Relaxed structures: InAl2P2As

Films of InAl2P2As with (11-20) faces were cut to different thicknesses. Each has the bulk's composition, and bare surfaces. Indices refer to the conventional cell of the ordered crystal (P3m1). The in-plane lattice was held at the bulk's, and all atoms relaxed.

The (11-20) surface of InAl2P2As (P3m1), 4.0 Å film, relaxed in PBEsol:
12
Lattice="9.8164 0 0 0 6.9508 0 0 0 15.0066" pbc="T T F"
As 0.838 1.395 6.227
P 4.365 5.925 6.188
P 7.463 3.662 6.43
In 3.208 0.947 7.218
Al 6.431 5.605 7.215
Al 9.598 3.318 7.289
Al 9.598 6.793 7.717
Al 6.431 2.13 7.792
In 3.208 4.423 7.788
P 7.463 0.186 8.576
P 4.365 2.45 8.819
As 0.838 4.871 8.78

The (11-20) surface of InAl2P2As (P3m1), 6.0 Å film, relaxed in PBEsol:
18
Lattice="9.8164 0 0 0 6.9508 0 0 0 17.0131" pbc="T T F"
P 4.268 5.733 6.184
As 0.64 1.151 6.257
P 7.34 3.506 6.421
In 3.195 0.973 6.764
Al 9.595 3.315 6.931
Al 6.463 5.612 6.936
P 7.424 0.169 8.507
Al 0.011 0.25 8.507
P 4.338 2.425 8.507
Al 6.716 2.502 8.507
In 3.533 4.826 8.507
As 0.869 4.855 8.507
Al 9.595 3.315 10.082
Al 6.463 5.612 10.077
In 3.195 0.973 10.249
P 7.34 3.506 10.592
As 0.64 1.151 10.756
P 4.268 5.733 10.829

The (11-20) surface of InAl2P2As (P3m1), 8.0 Å film, relaxed in PBEsol:
24
Lattice="9.8164 0 0 0 6.9508 0 0 0 19.0197" pbc="T T F"
P 4.282 5.743 6.138
As 0.653 1.158 6.222
P 7.328 3.5 6.45
In 3.173 0.917 6.877
Al 9.553 3.25 7.048
Al 6.418 5.573 7.054
In 3.425 4.732 8.318
Al 9.791 0.159 8.369
Al 6.668 2.426 8.442
P 7.407 0.123 8.572
P 4.308 2.385 8.561
As 0.801 4.787 8.58
As 0.801 1.312 10.44
P 7.407 3.598 10.448
P 4.308 5.86 10.459
Al 6.668 5.902 10.578
In 3.425 1.257 10.702
Al 9.791 3.635 10.651
Al 6.418 2.098 11.966
Al 9.553 6.726 11.971
In 3.173 4.392 12.142
P 7.328 0.025 12.57
As 0.653 4.633 12.798
P 4.282 2.268 12.882

The (11-20) surface of InAl2P2As (P3m1), 10.0 Å film, relaxed in PBEsol:
30
Lattice="9.8164 0 0 0 6.9508 0 0 0 21.0263" pbc="T T F"
P 4.264 5.698 6.147
As 0.616 1.113 6.246
P 7.308 3.476 6.486
In 3.15 0.883 6.815
Al 9.542 3.227 7.023
Al 6.4 5.556 7.052
Al 9.771 0.142 8.419
In 3.438 4.731 8.374
P 4.302 2.376 8.461
Al 6.663 2.419 8.5
As 0.811 4.781 8.515
P 7.394 0.115 8.562
As 0.723 1.239 10.513
In 3.361 1.241 10.513
P 7.381 3.553 10.513
Al 9.776 3.59 10.513
P 4.297 5.837 10.513
Al 6.663 5.87 10.513
P 7.394 0.115 12.464
Al 6.663 2.419 12.526
As 0.811 4.781 12.511
Al 9.771 0.142 12.608
P 4.302 2.376 12.565
In 3.438 4.731 12.652
Al 9.542 3.227 14.003
Al 6.4 5.556 13.975
In 3.15 0.883 14.211
P 7.308 3.476 14.54
As 0.616 1.113 14.78
P 4.264 5.698 14.879
